Relaxed structures: SiCl2F3I

Hydrostatic pressure was applied to SiCl2F3I. The atoms and the lattice relaxed at each pressure.

SiCl2F3I (Cmce), relaxed in r2SCAN+D4+SOC:
{"group": "Cmce", "cell": {"a": 6.533, "b": 8.261, "c": 23.459}, "sites": [["Cl", "8f", 0, 0.0996, 0.2964], ["Cl", "8f", 0, 0.1581, 0.1207], ["F", "8f", 0, 0.1101, 0.434], ["F", "16g", 0.1947, 0.1312, 0.9608], ["I", "8f", 0, 0.1139, 0.8303], ["Si", "8f", 0, 0.202, 0.9317]]}

SiCl2F3I (Cmce), relaxed in HSE06+D3(BJ):
{"group": "Cmce", "cell": {"a": 6.67, "b": 8.052, "c": 23.652}, "sites": [["Cl", "8f", 0, 0.0853, 0.2966], ["Cl", "8f", 0, 0.1567, 0.1266], ["F", "8f", 0, 0.102, 0.4315], ["F", "16g", 0.1904, 0.1332, 0.9571], ["I", "8f", 0, 0.1215, 0.8277], ["Si", "8f", 0, 0.2057, 0.9284]]}

SiCl2F3I (Cmce), at 0.5 GPa, relaxed in r2SCAN+D3(BJ):
{"group": "Cmce", "cell": {"a": 6.386, "b": 8.234, "c": 23.073}, "sites": [["Cl", "8f", 0, 0.0977, 0.2958], ["Cl", "8f", 0, 0.1578, 0.1214], ["F", "8f", 0, 0.1092, 0.4349], ["F", "16g", 0.199, 0.1304, 0.9615], ["I", "8f", 0, 0.1149, 0.8293], ["Si", "8f", 0, 0.2023, 0.9322]]}

SiCl2F3I (Cmce), at 0.5 GPa, relaxed in r2SCAN+D4+SOC:
{"group": "Cmce", "cell": {"a": 6.392, "b": 8.227, "c": 23.121}, "sites": [["Cl", "8f", 0, 0.0984, 0.2959], ["Cl", "8f", 0, 0.1595, 0.1211], ["F", "8f", 0, 0.1094, 0.4348], ["F", "16g", 0.1988, 0.1302, 0.9616], ["I", "8f", 0, 0.1136, 0.8296], ["Si", "8f", 0, 0.202, 0.9323]]}

SiCl2F3I (Cmce), at 0.5 GPa, relaxed in HSE06+D3(BJ):
{"group": "Cmce", "cell": {"a": 6.51, "b": 8.027, "c": 23.269}, "sites": [["Cl", "8f", 0, 0.0863, 0.2963], ["Cl", "8f", 0, 0.1591, 0.1263], ["F", "8f", 0, 0.1023, 0.4326], ["F", "16g", 0.1948, 0.1317, 0.9586], ["I", "8f", 0, 0.1196, 0.8273], ["Si", "8f", 0, 0.2049, 0.9294]]}

SiCl2F3I (Cmce), at 1 GPa, relaxed in r2SCAN+D3(BJ):
{"group": "Cmce", "cell": {"a": 6.269, "b": 8.211, "c": 22.837}, "sites": [["Cl", "8f", 0, 0.1006, 0.2952], ["Cl", "8f", 0, 0.1611, 0.1212], ["F", "8f", 0, 0.1098, 0.4348], ["F", "16g", 0.2024, 0.1291, 0.9622], ["I", "8f", 0, 0.1117, 0.8289], ["Si", "8f", 0, 0.2013, 0.9324]]}

SiCl2F3I (Cmce), at 1 GPa, relaxed in rVV10:
{"group": "Cmce", "cell": {"a": 6.353, "b": 8.105, "c": 22.994}, "sites": [["Cl", "8f", 0, 0.0859, 0.2951], ["Cl", "8f", 0, 0.1694, 0.1248], ["F", "8f", 0, 0.1019, 0.4348], ["F", "16g", 0.2021, 0.1293, 0.9617], ["I", "8f", 0, 0.1141, 0.8273], ["Si", "8f", 0, 0.2041, 0.9318]]}

SiCl2F3I (Cmce), at 1 GPa, relaxed in r2SCAN+D4+SOC:
{"group": "Cmce", "cell": {"a": 6.275, "b": 8.21, "c": 22.875}, "sites": [["Cl", "8f", 0, 0.1001, 0.2953], ["Cl", "8f", 0, 0.1616, 0.121], ["F", "8f", 0, 0.1096, 0.435], ["F", "16g", 0.2022, 0.1292, 0.9622], ["I", "8f", 0, 0.1116, 0.829], ["Si", "8f", 0, 0.2014, 0.9326]]}

SiCl2F3I (Cmce), at 1 GPa, relaxed in HSE06+D3(BJ):
{"group": "Cmce", "cell": {"a": 6.371, "b": 8.025, "c": 23.007}, "sites": [["Cl", "8f", 0, 0.0906, 0.2956], ["Cl", "8f", 0, 0.1621, 0.1257], ["F", "8f", 0, 0.1039, 0.4328], ["F", "16g", 0.1987, 0.1301, 0.9596], ["I", "8f", 0, 0.1158, 0.8271], ["Si", "8f", 0, 0.2033, 0.93]]}

SiCl2F3I (Cmce), at 2 GPa, relaxed in r2SCAN+D3(BJ):
{"group": "Cmce", "cell": {"a": 6.1, "b": 8.185, "c": 22.46}, "sites": [["Cl", "8f", 0, 0.1011, 0.2946], ["Cl", "8f", 0, 0.1625, 0.1213], ["F", "8f", 0, 0.1093, 0.4351], ["F", "16g", 0.2076, 0.1283, 0.963], ["I", "8f", 0, 0.1104, 0.828], ["Si", "8f", 0, 0.2013, 0.9328]]}

SiCl2F3I (Cmce), at 2 GPa, relaxed in rVV10:
{"group": "Cmce", "cell": {"a": 6.16, "b": 8.121, "c": 22.652}, "sites": [["Cl", "8f", 0, 0.0933, 0.2942], ["Cl", "8f", 0, 0.1725, 0.1237], ["F", "8f", 0, 0.1042, 0.4345], ["F", "16g", 0.2079, 0.1278, 0.9628], ["I", "8f", 0, 0.1086, 0.8269], ["Si", "8f", 0, 0.2023, 0.9322]]}

SiCl2F3I (Cmce), at 2 GPa, relaxed in r2SCAN+D4+SOC:
{"group": "Cmce", "cell": {"a": 6.104, "b": 8.185, "c": 22.498}, "sites": [["Cl", "8f", 0, 0.1011, 0.2947], ["Cl", "8f", 0, 0.1635, 0.1212], ["F", "8f", 0, 0.1094, 0.4352], ["F", "16g", 0.2075, 0.1281, 0.9631], ["I", "8f", 0, 0.1099, 0.8281], ["Si", "8f", 0, 0.2012, 0.9329]]}

SiCl2F3I (Cmce), at 2 GPa, relaxed in HSE06+D3(BJ):
{"group": "Cmce", "cell": {"a": 6.173, "b": 8.024, "c": 22.6}, "sites": [["Cl", "8f", 0, 0.0931, 0.295], ["Cl", "8f", 0, 0.1637, 0.1255], ["F", "8f", 0, 0.1046, 0.4333], ["F", "16g", 0.2047, 0.129, 0.9608], ["I", "8f", 0, 0.1137, 0.8264], ["Si", "8f", 0, 0.2027, 0.9306]]}
